Relaxed structures: Hf3Si3N8

One point defect at a time was put into Hf3Si3N8: N vacancy (next to 1 Si); Si vacancy; Cu interstitial. The perfect cell has 28 atoms. Its lattice was held, and the atoms relaxed.

A neutral N vacancy (next to 1 Si) in Hf3Si3N8 (R3), 28-atom cell, spin-polarized, relaxed in PBEsol (VASP):
27
Lattice="4.4449 -2.6366 -4.5667 -4.4449 2.6366 -4.5667 4.4449 5.2732 0" pbc="T T T"
N 1.867 2.661 -8.762
Hf 1.558 4.261 -7.479
Si 5.192 4.828 -7.397
N 4.025 1.763 -7.07
N 3.565 4.688 -6.654
Hf -0.718 1.78 -6.373
N 1.301 0.89 -6.347
Si 2.929 1.379 -5.832
N 1.267 5.081 -5.208
Si 5.153 -0.888 -5.063
N 3.544 -0.172 -5.107
Si 2.947 4.433 -4.926
Hf 1.551 -0.733 -4.631
N -3.896 2.651 -4.562
N 2.699 2.655 -4.585
N -0.95 2.373 -4.511
N 5.465 2.631 -4.503
Hf -0.684 4.391 -4.504
Hf -0.574 1.139 -3.049
Si 2.903 2.251 -2.864
N 1.741 -0.887 -2.545
N 4.034 1.059 -2.372
N 1.86 6.238 -2.394
N 1.276 2.004 -2.168
N 3.51 3.649 -1.881
Hf 1.466 4.352 -1.624
Si 5.129 4.002 -1.256

A neutral Si vacancy in Hf3Si3N8 (R3), 28-atom cell, spin-polarized, relaxed in PBEsol (VASP):
27
Lattice="4.4449 -2.6366 -4.5667 -4.4449 2.6366 -4.5667 4.4449 5.2732 0" pbc="T T T"
N 1.82 2.733 -8.69
Hf 1.474 4.359 -7.518
Si 5.129 4.727 -7.352
N 3.49 4.527 -6.808
N 1.14 0.81 -6.363
Hf -0.811 1.699 -6.235
N 1.361 5.091 -5.268
N 3.633 -0.783 -5.136
Si 2.992 4.478 -5.028
Hf 1.642 -0.663 -4.713
N -3.333 2.57 -4.562
N -1.838 2.61 -4.568
N 5.225 2.721 -4.582
Hf -0.773 4.506 -4.628
N -0.314 0.391 -4.397
N 2.827 2.941 -4.296
N -0.126 3.864 -2.888
Hf -0.701 1.87 -2.79
Si 2.99 2.295 -2.733
N 1.803 -1.014 -2.635
N 1.841 6.191 -2.403
N 4.064 1.021 -2.229
N 1.432 1.917 -2.072
N 3.541 3.631 -1.6
Hf 1.397 4.322 -1.637
Si 5.206 3.966 -1.329
Si 0.835 1.676 -0.448

A neutral Cu interstitial in Hf3Si3N8 (R3), 28-atom cell, relaxed in PBEsol (VASP):
29
Lattice="4.4449 -2.6366 -4.5667 -4.4449 2.6366 -4.5667 4.4449 5.2732 0" pbc="T T T"
N 1.781 2.714 -8.753
Hf 1.489 4.339 -7.522
Si 5.163 4.828 -7.434
N 4.035 1.713 -7.073
N 3.539 4.643 -6.774
N 1.325 0.873 -6.375
Hf -0.734 1.729 -6.35
Si 2.955 1.326 -5.852
N 3.536 -0.243 -5.237
N 1.322 5.067 -5.238
Si 5.157 -0.907 -5.062
Si 2.96 4.396 -5.107
Hf 1.496 -0.733 -4.579
N -3.864 2.645 -4.592
N 2.806 2.643 -4.588
N -0.99 2.662 -4.588
Cu 0.933 2.686 -4.587
N 5.423 2.653 -4.592
Hf -0.748 4.653 -4.485
N 4.036 5.283 -4.175
Hf -0.738 1.576 -2.919
Si 2.957 2.209 -2.814
N 1.792 -0.988 -2.561
N 4.034 0.955 -2.537
N 1.792 6.215 -2.468
N 1.322 1.989 -2.166
N 3.541 3.535 -1.772
Hf 1.495 4.344 -1.664
Si 5.162 4.013 -1.278
